Cd4Hg2S3Se3 (P3m1)

This crystal was modelled from Cd4Zn2S3Se3 (P3m1; itself made from CdSe by substitution) by replacing Zn by Hg.

We optimised the atoms and lattice with plane-wave PBEsol in GPAW, keeping the symmetry. We then ran the hybrid HSE06 (VASP) and rSCAN (VASP) on the result. For comparison we relaxed it with the machine-learned potential MACE-MPA-0.

Computing times, on virtual CPUs of a shared server
Method | k-points | One run
PBEsol (GPAW) | 7×7×1 | 2.3 min on 2 CPUs
rSCAN (VASP) | 7×7×1 | not given
HSE06 (VASP) | 4×4×1 | not given
MACE-MPA-0 | n/a | under 1 s on 1 CPU
One run is the wall time to compute the 12-atom cell from scratch, at fixed geometry with those k-points, plus any analysis of its bands, orbitals and charges, which differs between methods.

Spin-orbit coupling is left out of the properties listed below, though the crystal holds Hg. The formation energy's elemental references include the S8 molecule.

The crystal is trigonal (P3m1). Its primitive cell in extended XYZ format, in Å:
12
Lattice="2.1118 0 3.6577 2.1118 0 -3.6577 0 20.6791 0" pbc="T T T"
S 2.112 18.039 1.219
S 0 7.839 0
S 2.112 11.117 1.219
Hg 0 17.236 0
Hg 0 3.459 0
Se 0 14.572 0
Se 0 0.815 0
Se 2.112 4.455 1.219
Cd 2.112 13.643 1.219
Cd 0 10.372 0
Cd 2.112 7.102 1.219
Cd 2.112 20.56 1.219

At 0 K, MACE-MPA-0 finds no imaginary vibration in a supercell of 48 atoms.

Property | Method and value
Band gap (eV) | PBEsol gives 0.00, HSE06 gives 0.83, rSCAN gives 0.27
Formation energy (eV/atom) | PBEsol gives −0.470, MACE-MPA-0 gives −0.482
Volume per atom (Å³) | PBEsol gives 26.62, MACE-MPA-0 gives 28.50
Bulk modulus (GPa) | MACE-MPA-0 gives 44

It has no band gap in PBEsol.